Crystal record: Dy4Fe3C5 (C2/m)

The starting structure is that of Ca4Ni3C5 (C2/m), with Ca replaced by Dy, and Ni replaced by Fe.

VASP relaxed the atoms and the lattice in PBE, with PBE PAW potentials (C, Fe_pv, Dy_3), a 520 eV cutoff, Gaussian smearing of 0.1 eV and 7×7×7 k-points along the computed cell's own vectors. The spins are collinear and spin–orbit coupling is left out, so no moment has an orbital part. An atom's moment is the part within a sphere round it, so the atoms' moments needn't add up to the cell's. In a test, such moments on V to Ni lay typically 0.2 to 0.4 μB from measured ordered moments. In a test, a search of spin orders like the one below ended with antiparallel spins for three in four known antiferromagnets, and with parallel ones for seven in eight ferromagnets.

Computing times, on virtual CPUs of a shared Intel Xeon server
Method | k-points | Work | Runs | Total CPU time
PBE (VASP) | 7×7×7 | 1 cell of 24 atoms, relaxed | 9 | 33 h
A total includes any relaxation, mostly from another method's geometry, and further runs for band edges, spin states, other properties or references, whose cells and meshes can differ.

A machine-learned potential finds that the relaxed structure, once disturbed, distorts and gains about 12 meV per atom or more. The 4f electrons of Dy are frozen in the core, as in Dy³⁺, so no computed moment includes theirs. By Hund's rules the free ion has 10 μB, from spin and orbit together, and a crystal's field can lower that. The PBE formation energy is against the pure elements, each relaxed by the same method, and has no fitted corrections. In a test on known compounds, such values lay typically 0.05 eV per atom from measured enthalpies, and over 0.18 in one case of ten. It doesn't show whether the crystal is stable against other compounds.

The crystal is monoclinic (C2/m). Its 24-atom cell in fractional coordinates:
a, b, c = 3.726, 5.889, 17.499 Å; α, β, γ = 99.11°, 96.11°, 71.56°
C 0.2602 0.1379 0.6583
C 0.5 0 0
C 0.1206 0.5642 0.8054
C 0.3794 0.9358 0.6946
C 0.2398 0.3621 0.8417
C 0.7602 0.6379 0.1583
C 0 0.5 0.5
C 0.6206 0.0642 0.3054
C 0.8794 0.4358 0.1946
C 0.7398 0.8621 0.3417
Fe 0.3737 0.1698 0.9173
Fe 0 0 0
Fe 0.1263 0.3302 0.5827
Fe 0.8737 0.6698 0.4173
Fe 0.5 0.5 0.5
Fe 0.6263 0.8302 0.0827
Dy 0.5934 0.5117 0.6985
Dy 0.8389 0.9066 0.5844
Dy 0.6611 0.5934 0.9156
Dy 0.9066 0.9883 0.8015
Dy 0.0934 0.0117 0.1985
Dy 0.3389 0.4066 0.0844
Dy 0.1611 0.0934 0.4156
Dy 0.4066 0.4883 0.3015

Spin moments in μB, without the 4f electrons of Dy, in the same order of atoms:
PBE: 0.02 −0.06 −0.02 0.02 −0.02 −0.02 0.06 0.02 −0.02 0.02 0.94 1.78 −0.94 −0.94 −1.78 0.94 0.07 0.16 −0.16 −0.07 −0.07 −0.16 0.16 0.07

Property | Method and value
Net spin moment of the 24-atom cell, without the 4f electrons of Dy | PBE gives 0.00 μB
Formation energy | PBE gives −0.245 eV/atom
Volume | PBE gives 14.96 Å³ per atom

In PBE the state given has antiparallel spins that cancel, and no gap or one of under 0.1 eV. Its spins started with sizes of 3 μB on Fe. The cell was doubled to hold this order. The crystal was first relaxed from a start with parallel spins, and two other patterns of signs were then tried at that geometry. The lower lay 8 meV per atom of Fe below the first state, so it was relaxed in its turn and is the one given. The first had parallel spins, with a net moment of 5.37 μB for this cell. So small a difference leaves the true order open. The relaxation kept the symmetry of the atoms and their starting spins. Any distortions of under 0.02 Å were then averaged out.